Relaxed structures: BaCo2As2

Films of BaCo2As2 with (101) faces were cut to different thicknesses. Each has the bulk's composition, and bare surfaces. Indices refer to the conventional cell of the ordered crystal (I4/mmm). The in-plane lattice was held at the bulk's, and all atoms relaxed.

BaCo2As2 (I4/mmm), spin-polarized, relaxed in PBEsol:
{"group": "I4/mmm", "cell": {"a": 3.821, "c": 12.771}, "sites": [["As", "4e", 0, 0, 0.3498], ["Ba", "2a", 0, 0, 0], ["Co", "4d", 0, 0.5, 0.25]]}

The (101) surface of BaCo2As2 (I4/mmm), 3.7 Å film, spin-polarized, relaxed in PBEsol:
5
Lattice="3.82 0 0 -1.91 6.6678 0 0 0 15.5676" pbc="T T F"
As 1.91 1.192 6.448
Co 0 2.192 7.089
Ba 1.91 5.549 7.784
Co 1.91 2.238 8.478
As 0 3.238 9.12

The (101) surface of BaCo2As2 (I4/mmm), 7.3 Å film, spin-polarized, relaxed in PBEsol:
10
Lattice="3.82 0 0 -1.91 6.6678 0 0 0 19.2421" pbc="T T F"
As 1.91 1.872 6.505
Co 0 2.732 7.25
Ba 1.91 5.675 7.361
Co 1.91 2.11 8.835
As 0 3.258 9.408
As 1.91 0.053 9.834
Co 0 1.201 10.407
Ba 1.91 4.304 11.881
Co 1.91 0.58 11.993
As 0 1.44 12.737

The (101) surface of BaCo2As2 (I4/mmm), 11.0 Å film, spin-polarized, relaxed in PBEsol:
15
Lattice="3.82 0 0 -1.91 6.6678 0 0 0 22.9165" pbc="T T F"
As 1.91 1.41 6.471
Co 0 2.34 7.112
Ba 1.91 5.68 7.536
Co 1.91 1.972 8.774
As 0 3.194 9.145
As 1.91 0.163 10.144
Co 0 1.38 10.565
Ba 1.91 4.43 11.458
Co 1.91 0.813 12.352
As 0 2.029 12.773
As 0 5.667 13.771
Co 0 0.22 14.142
Ba 1.91 3.181 15.381
Co 0 6.52 15.805
As 0 0.782 16.445
